Ti3In3Si2C4 (P3m1)

Ti3In3Si2C4 was derived from Ti3Al3Si2C4 (P3m1; itself made from Ti3C2Si by substitution) by replacing Al by In.

PBEsol: plane-wave DFT (GPAW), gave the structure
SevenNet-l3i5: machine-learned potential, relaxed for itself

Computing times, on virtual CPUs of a shared server
Method | k-points | One run
PBEsol (GPAW) | 12×12×2 | 2 min on 6 CPUs
revTPSS (VASP) | 12×12×2 | not given
SevenNet-l3i5 | n/a | under 1 s on 1 CPU
One run is the wall time to compute the 12-atom cell from scratch, at fixed geometry with those k-points, plus any analysis of its bands, orbitals and charges, which differs between methods.

A machine-learned potential finds that this structure, once disturbed, distorts and gains at least 54 meV per atom. The density of states is a broadened average over interpolated bands, and can be 20% or more from the value at the Fermi level itself. The formation energy's elemental references include diamond-cubic C.

The crystal is trigonal, P3m1 (No. 156), with a = 3.202 Å, c = 18.615 Å. Its sites are C 1b (1/3, 2/3, 0.5719), 1c (2/3, 1/3, 0.0870), 1b (1/3, 2/3, 0.9262), 1c (2/3, 1/3, 0.4409); In 1b (1/3, 2/3, 0.3675), 1c (2/3, 1/3, 0.8541), 1a (0, 0, 0.0031); Si 1a (0, 0, 0.2463), 1a (0, 0, 0.7350); Ti 1c (2/3, 1/3, 0.6284), 1b (1/3, 2/3, 0.1380), 1a (0, 0, 0.5015).

Method | Formation energy (eV/atom) | Volume per atom (Å³) | Density of states within 0.4 eV of E_F (states/eV per atom)
PBEsol | 0.200 | 13.78 | 0.32
SevenNet-l3i5 | 0.165 | 14.15 | n/a

It has no band gap in PBEsol.

At 0 K, SevenNet-l3i5 finds a vibration that is very soft or unstable. In PBEsol it is unstable against its elements.